Relaxed structures: YS

In YS, every S atom was replaced by N or Te. Each began in the structure of YS, and the atoms and the lattice relaxed within its symmetry.

YN (Fm-3m), relaxed in rSCAN (GPAW):
{"group": "Fm-3m", "cell": {"a": 4.883}, "sites": [["N", "4a", 0, 0, 0], ["Y", "4b", 0, 0, 0.5]]}

YTe (Fm-3m), unstable to distortion according to a learned potential, relaxed in LDA (Quantum ESPRESSO):
{"group": "Fm-3m", "cell": {"a": 6.026}, "sites": [["Te", "4a", 0, 0, 0], ["Y", "4b", 0, 0, 0.5]]}

YTe (Fm-3m), unstable to distortion according to a learned potential, relaxed in rSCAN (GPAW):
{"group": "Fm-3m", "cell": {"a": 6.161}, "sites": [["Te", "4a", 0, 0, 0], ["Y", "4b", 0, 0, 0.5]]}
